Relaxed structures: CsKMg2Sb2

In CsKMg2Sb2, a fraction x of the Sb atoms was replaced by As. Every composition used one cell of 12 atoms with 4 of these sites, and the atoms and the lattice relaxed.

CsKMg2Sb2 (P4mm), relaxed in HSE06 (our DFT code):
{"group": "P4mm", "cell": {"a": 4.871, "c": 8.874}, "sites": [["Cs", "1a", 0, 0, 0.9987], ["K", "1b", 0.5, 0.5, 0.3143], ["Mg", "2c", 0, 0.5, 0.6352], ["Sb", "1a", 0, 0, 0.4486], ["Sb", "1b", 0.5, 0.5, 0.8155]]}

CsKMg2Sb2 (P4mm), relaxed in PBEsol (our DFT code):
{"group": "P4mm", "cell": {"a": 4.836, "c": 8.679}, "sites": [["Cs", "1b", 0.5, 0.5, 0.9985], ["K", "1a", 0, 0, 0.308], ["Mg", "2c", 0, 0.5, 0.6363], ["Sb", "1a", 0, 0, 0.8228], ["Sb", "1b", 0.5, 0.5, 0.4455]]}

CsKMg2Sb2 (P4mm), relaxed in AM05 (VASP):
{"group": "P4mm", "cell": {"a": 4.856, "c": 8.864}, "sites": [["Cs", "1a", 0, 0, 0.9952], ["K", "1b", 0.5, 0.5, 0.3177], ["Mg", "2c", 0, 0.5, 0.6351], ["Sb", "1a", 0, 0, 0.4468], ["Sb", "1b", 0.5, 0.5, 0.8174]]}

CsKMg2Sb2 (P4mm), relaxed in BEEF-vdW (VASP):
{"group": "P4mm", "cell": {"a": 4.919, "c": 8.977}, "sites": [["Cs", "1b", 0.5, 0.5, 0.0005], ["K", "1a", 0, 0, 0.3105], ["Mg", "2c", 0, 0.5, 0.6355], ["Sb", "1a", 0, 0, 0.8178], ["Sb", "1b", 0.5, 0.5, 0.4477]]}

Cs2K2Mg4Sb3As (I4mm), relaxed in PBEsol (our DFT code):
{"group": "I4mm", "cell": {"a": 6.76, "c": 17.094}, "sites": [["As", "2a", 0, 0, 0.2305], ["Cs", "2a", 0, 0, 0.0042], ["Cs", "2a", 0, 0, 0.4989], ["K", "4b", 0, 0.5, 0.153], ["Mg", "8c", 0.2435, 0.2435, 0.316], ["Sb", "2a", 0, 0, 0.7207], ["Sb", "4b", 0, 0.5, 0.4115]]}

Cs2K2Mg4Sb3As (I4mm), relaxed in r2SCAN (our DFT code):
{"group": "I4mm", "cell": {"a": 6.809, "c": 17.419}, "sites": [["As", "2a", 0, 0, 0.2326], ["Cs", "2a", 0, 0, 0.0056], ["Cs", "2a", 0, 0, 0.5], ["K", "4b", 0, 0.5, 0.1547], ["Mg", "8c", 0.2433, 0.2433, 0.3155], ["Sb", "2a", 0, 0, 0.7219], ["Sb", "4b", 0, 0.5, 0.408]]}

CsKMg2SbAs (Imm2), relaxed in PBEsol (our DFT code):
{"group": "Imm2", "cell": {"a": 6.645, "b": 6.679, "c": 17.04}, "sites": [["As", "2a", 0, 0, 0.7691], ["As", "2b", 0, 0.5, 0.0971], ["Cs", "2a", 0, 0, 0.5025], ["Cs", "2a", 0, 0, 0.9973], ["K", "2b", 0, 0.5, 0.3482], ["K", "2b", 0, 0.5, 0.8424], ["Mg", "8e", 0.2494, 0.2624, 0.1821], ["Sb", "2a", 0, 0, 0.2796], ["Sb", "2b", 0, 0.5, 0.5879]]}

CsKMg2SbAs (Imm2), relaxed in r2SCAN (our DFT code):
{"group": "Imm2", "cell": {"a": 6.69, "b": 6.726, "c": 17.37}, "sites": [["As", "2a", 0, 0, 0.7669], ["As", "2b", 0, 0.5, 0.1012], ["Cs", "2a", 0, 0, 0.5015], ["Cs", "2a", 0, 0, 0.996], ["K", "2b", 0, 0.5, 0.3466], ["K", "2b", 0, 0.5, 0.8403], ["Mg", "8e", 0.2494, 0.2627, 0.1827], ["Sb", "2a", 0, 0, 0.2782], ["Sb", "2b", 0, 0.5, 0.5912]]}

CsKMg2SbAs (Imm2), relaxed in AM05 (VASP):
{"group": "Imm2", "cell": {"a": 6.673, "b": 6.704, "c": 17.428}, "sites": [["As", "2a", 0, 0, 0.7679], ["As", "2b", 0, 0.5, 0.0999], ["Cs", "2a", 0, 0, 0.0003], ["Cs", "2a", 0, 0, 0.5037], ["K", "2b", 0, 0.5, 0.344], ["K", "2b", 0, 0.5, 0.8372], ["Mg", "8e", 0.2494, 0.2628, 0.1826], ["Sb", "2a", 0, 0, 0.2788], ["Sb", "2b", 0, 0.5, 0.5904]]}

CsKMg2SbAs (Imm2), relaxed in BEEF-vdW (VASP):
{"group": "Imm2", "cell": {"a": 6.749, "b": 6.787, "c": 17.657}, "sites": [["As", "2a", 0, 0, 0.7676], ["As", "2b", 0, 0.5, 0.1], ["Cs", "2a", 0, 0, 0.5019], ["Cs", "2a", 0, 0, 0.9966], ["K", "2b", 0, 0.5, 0.3467], ["K", "2b", 0, 0.5, 0.8409], ["Mg", "8e", 0.2494, 0.2629, 0.1825], ["Sb", "2a", 0, 0, 0.2784], ["Sb", "2b", 0, 0.5, 0.5905]]}

Cs2K2Mg4SbAs3 (I4mm), relaxed in PBEsol (our DFT code):
{"group": "I4mm", "cell": {"a": 6.566, "c": 16.719}, "sites": [["As", "2a", 0, 0, 0.4035], ["As", "4b", 0, 0.5, 0.2274], ["Cs", "4b", 0, 0.5, 0.0031], ["K", "2a", 0, 0, 0.1511], ["K", "2a", 0, 0, 0.6562], ["Mg", "8c", 0.244, 0.244, 0.3157], ["Sb", "2a", 0, 0, 0.9128]]}

Cs2K2Mg4SbAs3 (I4mm), relaxed in r2SCAN (our DFT code):
{"group": "I4mm", "cell": {"a": 6.605, "c": 17.024}, "sites": [["As", "2a", 0, 0, 0.3995], ["As", "4b", 0, 0.5, 0.229], ["Cs", "4b", 0, 0.5, 0.0045], ["K", "2a", 0, 0, 0.1524], ["K", "2a", 0, 0, 0.6581], ["Mg", "8c", 0.2438, 0.2438, 0.3152], ["Sb", "2a", 0, 0, 0.9096]]}

CsKMg2As2 (P4mm), relaxed in HSE06 (our DFT code):
{"group": "P4mm", "cell": {"a": 4.588, "c": 8.482}, "sites": [["As", "1a", 0, 0, 0.458], ["As", "1b", 0.5, 0.5, 0.805], ["Cs", "1a", 0, 0, 0.0011], ["K", "1b", 0.5, 0.5, 0.3136], ["Mg", "2c", 0, 0.5, 0.6349]]}

CsKMg2As2 (P4mm), relaxed in PBEsol (our DFT code):
{"group": "P4mm", "cell": {"a": 4.561, "c": 8.281}, "sites": [["As", "1a", 0, 0, 0.8124], ["As", "1b", 0.5, 0.5, 0.4545], ["Cs", "1b", 0.5, 0.5, 0.0025], ["K", "1a", 0, 0, 0.3062], ["Mg", "2c", 0, 0.5, 0.6359]]}
